Relaxed structures: Sc3Rh2Pt

In Sc3Rh2Pt, every Sc atom was replaced by Y, Zr or Lu. Each began in the structure of Sc3Rh2Pt, and the atoms and the lattice relaxed within its symmetry.

Sc3Rh2Pt (P4/mmm), relaxed in PBEsol (our DFT code):
{"group": "P4/mmm", "cell": {"a": 3.204, "c": 9.681}, "sites": [["Pt", "1d", 0.5, 0.5, 0.5], ["Rh", "2h", 0.5, 0.5, 0.1658], ["Sc", "1a", 0, 0, 0], ["Sc", "2g", 0, 0, 0.3306]]}

Sc3Rh2Pt (P4/mmm), relaxed in LDA (VASP):
{"group": "P4/mmm", "cell": {"a": 3.178, "c": 9.602}, "sites": [["Pt", "1d", 0.5, 0.5, 0.5], ["Rh", "2h", 0.5, 0.5, 0.1655], ["Sc", "1a", 0, 0, 0], ["Sc", "2g", 0, 0, 0.3301]]}

Sc3Rh2Pt (P4/mmm), relaxed in r2SCAN+SOC (our DFT code):
{"group": "P4/mmm", "cell": {"a": 3.231, "c": 9.734}, "sites": [["Pt", "1d", 0.5, 0.5, 0.5], ["Rh", "2h", 0.5, 0.5, 0.1659], ["Sc", "1a", 0, 0, 0], ["Sc", "2g", 0, 0, 0.3311]]}

Sc3Rh2Pt (P4/mmm), relaxed in MS-PBEl (VASP):
{"group": "P4/mmm", "cell": {"a": 3.242, "c": 9.791}, "sites": [["Pt", "1d", 0.5, 0.5, 0.5], ["Rh", "2h", 0.5, 0.5, 0.1659], ["Sc", "1a", 0, 0, 0], ["Sc", "2g", 0, 0, 0.3318]]}

Sc3Rh2Pt (P4/mmm), relaxed in HSE03 (our DFT code):
{"group": "P4/mmm", "cell": {"a": 3.272, "c": 9.492}, "sites": [["Pt", "1d", 0.5, 0.5, 0.5], ["Rh", "2h", 0.5, 0.5, 0.1662], ["Sc", "1a", 0, 0, 0], ["Sc", "2g", 0, 0, 0.3321]]}

Sc3Rh2Pt (P4/mmm), relaxed in HSE06 (our DFT code):
{"group": "P4/mmm", "cell": {"a": 3.27, "c": 9.484}, "sites": [["Pt", "1d", 0.5, 0.5, 0.5], ["Rh", "2h", 0.5, 0.5, 0.1662], ["Sc", "1a", 0, 0, 0], ["Sc", "2g", 0, 0, 0.3322]]}

Sc3Rh2Pt (P4/mmm), relaxed in WC (SIESTA):
{"group": "P4/mmm", "cell": {"a": 3.212, "c": 9.699}, "sites": [["Pt", "1d", 0.5, 0.5, 0.5], ["Rh", "2h", 0.5, 0.5, 0.1658], ["Sc", "1a", 0, 0, 0], ["Sc", "2g", 0, 0, 0.3306]]}

Y3Rh2Pt (P4/mmm), relaxed in PBEsol (our DFT code):
{"group": "P4/mmm", "cell": {"a": 3.401, "c": 10.253}, "sites": [["Pt", "1d", 0.5, 0.5, 0.5], ["Rh", "2h", 0.5, 0.5, 0.1658], ["Y", "1a", 0, 0, 0], ["Y", "2g", 0, 0, 0.3308]]}

Y3Rh2Pt (P4/mmm), relaxed in r2SCAN+SOC (our DFT code):
{"group": "P4/mmm", "cell": {"a": 3.433, "c": 10.349}, "sites": [["Pt", "1d", 0.5, 0.5, 0.5], ["Rh", "2h", 0.5, 0.5, 0.1658], ["Y", "1a", 0, 0, 0], ["Y", "2g", 0, 0, 0.3313]]}

Y3Rh2Pt (P4/mmm), relaxed in MS-PBEl (VASP):
{"group": "P4/mmm", "cell": {"a": 3.44, "c": 10.375}, "sites": [["Pt", "1d", 0.5, 0.5, 0.5], ["Rh", "2h", 0.5, 0.5, 0.1661], ["Y", "1a", 0, 0, 0], ["Y", "2g", 0, 0, 0.3318]]}

Y3Rh2Pt (P4/mmm), relaxed in HSE06 (our DFT code):
{"group": "P4/mmm", "cell": {"a": 3.462, "c": 10.141}, "sites": [["Pt", "1d", 0.5, 0.5, 0.5], ["Rh", "2h", 0.5, 0.5, 0.1656], ["Y", "1a", 0, 0, 0], ["Y", "2g", 0, 0, 0.332]]}

Y3Rh2Pt (P4/mmm), relaxed in WC (SIESTA):
{"group": "P4/mmm", "cell": {"a": 3.407, "c": 10.269}, "sites": [["Pt", "1d", 0.5, 0.5, 0.5], ["Rh", "2h", 0.5, 0.5, 0.166], ["Y", "1a", 0, 0, 0], ["Y", "2g", 0, 0, 0.3309]]}

Zr3Rh2Pt (P4/mmm), unstable to distortion according to a learned potential, relaxed in PBEsol (our DFT code):
{"group": "P4/mmm", "cell": {"a": 3.233, "c": 10.073}, "sites": [["Pt", "1d", 0.5, 0.5, 0.5], ["Rh", "2h", 0.5, 0.5, 0.1606], ["Zr", "1a", 0, 0, 0], ["Zr", "2g", 0, 0, 0.3273]]}

Zr3Rh2Pt (P4/mmm), unstable to distortion according to a learned potential, relaxed in r2SCAN+SOC (our DFT code):
{"group": "P4/mmm", "cell": {"a": 3.274, "c": 10.075}, "sites": [["Pt", "1d", 0.5, 0.5, 0.5], ["Rh", "2h", 0.5, 0.5, 0.1617], ["Zr", "1a", 0, 0, 0], ["Zr", "2g", 0, 0, 0.3284]]}

Zr3Rh2Pt (P4/mmm), unstable to distortion according to a learned potential, relaxed in MS-PBEl (VASP):
{"group": "P4/mmm", "cell": {"a": 3.272, "c": 10.059}, "sites": [["Pt", "1d", 0.5, 0.5, 0.5], ["Rh", "2h", 0.5, 0.5, 0.1614], ["Zr", "1a", 0, 0, 0], ["Zr", "2g", 0, 0, 0.3289]]}

Zr3Rh2Pt (P4/mmm), unstable to distortion according to a learned potential, relaxed in HSE06 (our DFT code):
{"group": "P4/mmm", "cell": {"a": 3.287, "c": 9.918}, "sites": [["Pt", "1d", 0.5, 0.5, 0.5], ["Rh", "2h", 0.5, 0.5, 0.1619], ["Zr", "1a", 0, 0, 0], ["Zr", "2g", 0, 0, 0.3272]]}

Zr3Rh2Pt (P4/mmm), unstable to distortion according to a learned potential, relaxed in WC (SIESTA):
{"group": "P4/mmm", "cell": {"a": 3.247, "c": 10.06}, "sites": [["Pt", "1d", 0.5, 0.5, 0.5], ["Rh", "2h", 0.5, 0.5, 0.1612], ["Zr", "1a", 0, 0, 0], ["Zr", "2g", 0, 0, 0.3275]]}

Lu3Rh2Pt (P4/mmm), relaxed in PBEsol (our DFT code):
{"group": "P4/mmm", "cell": {"a": 3.328, "c": 10.032}, "sites": [["Lu", "1a", 0, 0, 0], ["Lu", "2g", 0, 0, 0.3309], ["Pt", "1d", 0.5, 0.5, 0.5], ["Rh", "2h", 0.5, 0.5, 0.1658]]}

Lu3Rh2Pt (P4/mmm), relaxed in LDA (VASP):
{"group": "P4/mmm", "cell": {"a": 3.3, "c": 9.952}, "sites": [["Lu", "1a", 0, 0, 0], ["Lu", "2g", 0, 0, 0.3305], ["Pt", "1d", 0.5, 0.5, 0.5], ["Rh", "2h", 0.5, 0.5, 0.1655]]}

Lu3Rh2Pt (P4/mmm), relaxed in r2SCAN+SOC (our DFT code):
{"group": "P4/mmm", "cell": {"a": 3.349, "c": 10.095}, "sites": [["Lu", "1a", 0, 0, 0], ["Lu", "2g", 0, 0, 0.3313], ["Pt", "1d", 0.5, 0.5, 0.5], ["Rh", "2h", 0.5, 0.5, 0.1658]]}

Lu3Rh2Pt (P4/mmm), relaxed in MS-PBEl (VASP):
{"group": "P4/mmm", "cell": {"a": 3.362, "c": 10.107}, "sites": [["Lu", "1a", 0, 0, 0], ["Lu", "2g", 0, 0, 0.334], ["Pt", "1d", 0.5, 0.5, 0.5], ["Rh", "2h", 0.5, 0.5, 0.1668]]}

Lu3Rh2Pt (P4/mmm), relaxed in HSE03 (our DFT code):
{"group": "P4/mmm", "cell": {"a": 3.407, "c": 9.921}, "sites": [["Lu", "1a", 0, 0, 0], ["Lu", "2g", 0, 0, 0.3321], ["Pt", "1d", 0.5, 0.5, 0.5], ["Rh", "2h", 0.5, 0.5, 0.1662]]}

Lu3Rh2Pt (P4/mmm), relaxed in HSE06 (our DFT code):
{"group": "P4/mmm", "cell": {"a": 3.405, "c": 9.916}, "sites": [["Lu", "1a", 0, 0, 0], ["Lu", "2g", 0, 0, 0.3322], ["Pt", "1d", 0.5, 0.5, 0.5], ["Rh", "2h", 0.5, 0.5, 0.1661]]}

Lu3Rh2Pt (P4/mmm), relaxed in WC (SIESTA):
{"group": "P4/mmm", "cell": {"a": 3.335, "c": 10.05}, "sites": [["Lu", "1a", 0, 0, 0], ["Lu", "2g", 0, 0, 0.3309], ["Pt", "1d", 0.5, 0.5, 0.5], ["Rh", "2h", 0.5, 0.5, 0.1658]]}

Y3Rh2Pt (P4/mmm), held on the lattice of Sc3Rh2Pt, relaxed in r2SCAN (our DFT code):
{"group": "P4/mmm", "cell": {"a": 3.229, "c": 9.754}, "sites": [["Pt", "1d", 0.5, 0.5, 0.5], ["Rh", "2h", 0.5, 0.5, 0.1648], ["Y", "1a", 0, 0, 0], ["Y", "2g", 0, 0, 0.3296]]}

Y3Rh2Pt (P4/mmm), held on the lattice of Sc3Rh2Pt, relaxed in PBEsol (our DFT code):
{"group": "P4/mmm", "cell": {"a": 3.204, "c": 9.681}, "sites": [["Pt", "1d", 0.5, 0.5, 0.5], ["Rh", "2h", 0.5, 0.5, 0.1648], ["Y", "1a", 0, 0, 0], ["Y", "2g", 0, 0, 0.3295]]}

Y3Rh2Pt (P4/mmm), held on the lattice of Sc3Rh2Pt, relaxed in r2SCAN+SOC (our DFT code):
{"group": "P4/mmm", "cell": {"a": 3.231, "c": 9.733}, "sites": [["Pt", "1d", 0.5, 0.5, 0.5], ["Rh", "2h", 0.5, 0.5, 0.1648], ["Y", "1a", 0, 0, 0], ["Y", "2g", 0, 0, 0.3298]]}

Y3Rh2Pt (P4/mmm), held on the lattice of Sc3Rh2Pt, relaxed in MS-PBEl (VASP):
{"group": "P4/mmm", "cell": {"a": 3.241, "c": 9.796}, "sites": [["Pt", "1d", 0.5, 0.5, 0.5], ["Rh", "2h", 0.5, 0.5, 0.1646], ["Y", "1a", 0, 0, 0], ["Y", "2g", 0, 0, 0.3303]]}

Y3Rh2Pt (P4/mmm), held on the lattice of Sc3Rh2Pt, relaxed in HSE06 (our DFT code):
{"group": "P4/mmm", "cell": {"a": 3.27, "c": 9.485}, "sites": [["Pt", "1d", 0.5, 0.5, 0.5], ["Rh", "2h", 0.5, 0.5, 0.165], ["Y", "1a", 0, 0, 0], ["Y", "2g", 0, 0, 0.3302]]}

Y3Rh2Pt (P4/mmm), held on the lattice of Sc3Rh2Pt, relaxed in WC (SIESTA):
{"group": "P4/mmm", "cell": {"a": 3.211, "c": 9.7}, "sites": [["Pt", "1d", 0.5, 0.5, 0.5], ["Rh", "2h", 0.5, 0.5, 0.1649], ["Y", "1a", 0, 0, 0], ["Y", "2g", 0, 0, 0.3296]]}
